Relaxed structures: Al4AsSb3

In Al4AsSb3, every As atom was replaced by N or P. Each began in the structure of Al4AsSb3, and the atoms and the lattice relaxed within its symmetry.

Al4AsSb3 (Cmmm), unstable to distortion according to a learned potential, relaxed in LDA (CP2K):
{"group": "Cmmm", "cell": {"a": 6.907, "b": 13.781, "c": 3.425}, "sites": [["Al", "8p", 0.2117, 0.3875, 0], ["As", "2c", 0, 0.5, 0.5], ["Sb", "2d", 0, 0, 0.5], ["Sb", "4j", 0, 0.2335, 0.5]]}

Al4NSb3 (Cmmm), unstable to distortion according to a learned potential, relaxed in r2SCAN (VASP):
{"group": "Cmmm", "cell": {"a": 7.433, "b": 14.967, "c": 2.927}, "sites": [["Al", "8p", 0.1789, 0.4124, 0], ["N", "2c", 0, 0.5, 0.5], ["Sb", "2d", 0, 0, 0.5], ["Sb", "4j", 0, 0.2659, 0.5]]}

Al4NSb3 (Cmmm), unstable to distortion according to a learned potential, relaxed in PBEsol (VASP) (doubtful: it relaxed to a cell whose proportions differ from the given one's by over 8%):
{"group": "Cmmm", "cell": {"a": 7.122, "b": 14.016, "c": 3.005}, "sites": [["Al", "8p", 0.1838, 0.404, 0], ["N", "2c", 0, 0.5, 0.5], ["Sb", "2d", 0, 0, 0.5], ["Sb", "4j", 0, 0.2393, 0.5]]}

Al4NSb3 (Cmmm), unstable to distortion according to a learned potential, relaxed in LDA (CP2K) (doubtful: it relaxed to a cell whose proportions differ from the given one's by over 8%):
{"group": "Cmmm", "cell": {"a": 7.102, "b": 14.024, "c": 2.982}, "sites": [["Al", "8p", 0.1832, 0.4052, 0], ["N", "2c", 0, 0.5, 0.5], ["Sb", "2d", 0, 0, 0.5], ["Sb", "4j", 0, 0.2439, 0.5]]}

Al4PSb3 (Cmmm), unstable to distortion according to a learned potential, relaxed in r2SCAN (VASP):
{"group": "Cmmm", "cell": {"a": 7.021, "b": 14.245, "c": 3.253}, "sites": [["Al", "8p", 0.2032, 0.3964, 0], ["P", "2c", 0, 0.5, 0.5], ["Sb", "2d", 0, 0, 0.5], ["Sb", "4j", 0, 0.2415, 0.5]]}

Al4PSb3 (Cmmm), unstable to distortion according to a learned potential, relaxed in PBEsol (VASP):
{"group": "Cmmm", "cell": {"a": 6.99, "b": 14.095, "c": 3.252}, "sites": [["Al", "8p", 0.2042, 0.3939, 0], ["P", "2c", 0, 0.5, 0.5], ["Sb", "2d", 0, 0, 0.5], ["Sb", "4j", 0, 0.237, 0.5]]}

Al4PSb3 (Cmmm), unstable to distortion according to a learned potential, relaxed in LDA (CP2K):
{"group": "Cmmm", "cell": {"a": 6.955, "b": 14.094, "c": 3.237}, "sites": [["Al", "8p", 0.2035, 0.3953, 0], ["P", "2c", 0, 0.5, 0.5], ["Sb", "2d", 0, 0, 0.5], ["Sb", "4j", 0, 0.2393, 0.5]]}
